Relaxed structures: Cs2PtCl6

A uniaxial stress strained Cs2PtCl6 along [111]. Positive strain is tensile. The atoms and the rest of the lattice relaxed, so that the only stress is the imposed one.

Cs2PtCl6 (Fm-3m), -0.5% uniaxial strain along [111], relaxed in PBEsol (VASP):
{"group": "R-3m", "cell": {"a": 7.219, "c": 17.571}, "sites": [["Cl", "18h", 0.0299, 0.515, 0.7429], ["Cs", "6c", 0, 0, 0.2504], ["Pt", "3a", 0, 0, 0]]}

Cs2PtCl6 (Fm-3m), -0.5% uniaxial strain along [111], relaxed in SCAN (VASP):
{"group": "R-3m", "cell": {"a": 7.255, "c": 17.665}, "sites": [["Cl", "18h", 0.0306, 0.5153, 0.7426], ["Cs", "6c", 0, 0, 0.2503], ["Pt", "3a", 0, 0, 0]]}

Cs2PtCl6 (Fm-3m), +0.5% uniaxial strain along [111], relaxed in PBEsol (VASP):
{"group": "R-3m", "cell": {"a": 7.202, "c": 17.748}, "sites": [["Cl", "18h", 0.0294, 0.5147, 0.7423], ["Cs", "6c", 0, 0, 0.2497], ["Pt", "3a", 0, 0, 0]]}

Cs2PtCl6 (Fm-3m), +0.5% uniaxial strain along [111], relaxed in SCAN (VASP):
{"group": "R-3m", "cell": {"a": 7.241, "c": 17.843}, "sites": [["Cl", "18h", 0.0304, 0.5152, 0.7421], ["Cs", "6c", 0, 0, 0.2497], ["Pt", "3a", 0, 0, 0]]}

Cs2PtCl6 (Fm-3m), +1% uniaxial strain along [111], relaxed in PBEsol (VASP):
{"group": "R-3m", "cell": {"a": 7.195, "c": 17.836}, "sites": [["Cl", "18h", 0.0292, 0.5146, 0.7419], ["Cs", "6c", 0, 0, 0.2493], ["Pt", "3a", 0, 0, 0]]}

Cs2PtCl6 (Fm-3m), +1% uniaxial strain along [111], relaxed in SCAN (VASP):
{"group": "R-3m", "cell": {"a": 7.234, "c": 17.931}, "sites": [["Cl", "18h", 0.0303, 0.5152, 0.7418], ["Cs", "6c", 0, 0, 0.2495], ["Pt", "3a", 0, 0, 0]]}

Cs2PtCl6 (Fm-3m), +1% uniaxial strain along [111], other dimensions held, relaxed in PBEsol (VASP):
{"group": "R-3m", "cell": {"a": 7.21, "c": 17.836}, "sites": [["Cl", "18h", 0.0297, 0.5149, 0.7419], ["Cs", "6c", 0, 0, 0.2495], ["Pt", "3a", 0, 0, 0]]}

Cs2PtCl6 (Fm-3m), +1% uniaxial strain along [111], other dimensions held, relaxed in SCAN (VASP):
{"group": "R-3m", "cell": {"a": 7.248, "c": 17.931}, "sites": [["Cl", "18h", 0.0308, 0.5154, 0.7418], ["Cs", "6c", 0, 0, 0.2496], ["Pt", "3a", 0, 0, 0]]}
